Crystal record: Ta5MoN6 (Imm2)

The starting structure is that of TaN (P-62m), with 1/6 of the Ta replaced by Mo in one ordered arrangement.

We optimised the atoms and lattice with plane-wave r2SCAN in our DFT code, keeping the symmetry. For comparison we relaxed it with PBEsol (our DFT code).

Computing times, on virtual CPUs of a shared AMD EPYC server
Method | k-points | One run
r2SCAN (our DFT code) | 8×8×8 | 2.2 min on 1 CPU
PBEsol (our DFT code) | 8×8×8 | 84 s on 1 CPU
LAK (VASP) | 8×8×8 | not given
HSE06 (our DFT code) | 8×8×8 | 98 s on 12 CPUs
One run is the wall time to compute the 12-atom cell from scratch, at fixed geometry with those k-points, plus any analysis of its bands, orbitals and charges, which differs between methods.

The resistivity is only the part that phonons cause in a perfect, ordered crystal, by the Boltzmann equation with harmonic phonons and no thermal expansion. In tests, half of 74 compounds measured 1.1 to 2 times r2SCAN's value, or 1.2 to 2.1 times PBEsol's, in part from their defects. A quarter measured more, carbides often several times as much, and a few about a third less than was computed. Spin-orbit coupling is left out, and can matter with Ta: in tests with Ta, W, Re, Ir and Pt, leaving it out put the resistivity 4 to 36% low. The mean over directions is the inverse of the mean conductivity, and is near a polycrystal's value.

The crystal is orthorhombic (Imm2). Its primitive cell in POSCAR format:
Ta5MoN6
1.0
-2.8908 4.4998 2.599
2.8908 -4.4998 2.599
2.8908 4.4998 -2.599
N Mo Ta
6 1 5
Direct
0.0002 0.8047 0.1955
0.3886 0.3886 0
0.6091 0.8047 0.8045
0.9997 0.3049 0.6948
0.3922 0.8922 0.5
0.6101 0.3049 0.3052
0.999 0.999 0
0.3334 0.251 0.5844
0.6665 0.251 0.9176
0.0013 0.5013 0.5
0.3334 0.7489 0.0824
0.6665 0.7489 0.4156

Property | r2SCAN | PBEsol
Formation energy (eV/atom) | −1.210 | −1.209
Volume per atom (Å³) | 11.27 | 11.12
Resistivity from phonons at 300 K (mean over directions), in μΩ cm | 21.2 | 20.5
Bulk modulus (GPa) | n/a | 332

It has no band gap in r2SCAN, and the states at the Fermi level are mainly Ta d and Mo d. It has none in HSE06 either.

At 0 K, r2SCAN finds no imaginary vibration in a supercell of 96 atoms.